YSc2N3 (P21/m)

This crystal was modelled from YSc2N3 (P2/m; itself made from ScN by substitution) by rearranging the Sc and Y atoms into a pattern of space group P21/m.

How was it computed?
Structure relaxed by PBE in the program VASP. Also run on that structure: r2SCAN (VASP). Relaxed separately: the machine-learned potential SevenNet-l3i5.

Computing times, on virtual CPUs of a shared server
Method | k-points | One run
PBE (VASP) | 5×8×4 | 4 min on 2 CPUs
r2SCAN (VASP) | 5×8×4 | 4.4 min on 4 CPUs
SevenNet-l3i5 | n/a | under 1 s on 1 CPU
One run is the wall time to compute the 12-atom cell from scratch, at fixed geometry with those k-points, plus any analysis of its bands, orbitals and charges, which differs between methods.

Where are the atoms?
data_YSc2N3
_symmetry_space_group_name_H-M 'P21/m'
_symmetry_Int_Tables_number 11
_cell_length_a 5.712
_cell_length_b 3.29
_cell_length_c 8.054
_cell_angle_alpha 90
_cell_angle_beta 90
_cell_angle_gamma 90
loop_
_atom_site_label
_atom_site_fract_x
_atom_site_fract_y
_atom_site_fract_z
N1 0.5751 0.25 0.3376
N2 0.0938 0.75 0.3413
N3 0.2643 0.25 0.0035
Sc1 0.2562 0.25 0.4957
Sc2 0.4185 0.75 0.1679
Y1 0.915 0.25 0.1717

Y has 6 N at 2.36 to 2.41 Å; Sc has 6 N at 2.22 to 2.39 Å.

What is known of its stability?
At 0 K, SevenNet-l3i5 finds no imaginary vibration in a supercell of 24 atoms.

What does the calculation predict?
Property | Method and value
Band gap (eV) | PBE gives 0.05, r2SCAN gives 0.43
Formation energy (eV/atom) | PBE gives −1.809, SevenNet-l3i5 gives −1.834
Volume per atom (Å³) | PBE gives 12.61, SevenNet-l3i5 gives 12.66
Bulk modulus (GPa) | SevenNet-l3i5 gives 178

The PBE gap is so narrow that the bands may be crossed or inverted.